Relaxed structures: Ba2TiVS6

In Ba2TiVS6, every V atom was replaced by Nb or Mo. Each began in the structure of Ba2TiVS6, and the atoms and the lattice relaxed within its symmetry.

Ba2TiVS6 (P-3m1), spin-polarized, unstable to distortion according to a learned potential, relaxed in PBEsol (VASP):
{"group": "P-3m1", "cell": {"a": 6.669, "c": 5.576}, "sites": [["Ba", "2d", "1/3", "2/3", 0.7521], ["S", "6i", 0.1672, 0.3345, 0.243], ["Ti", "1b", 0, 0, 0.5], ["V", "1a", 0, 0, 0]]}
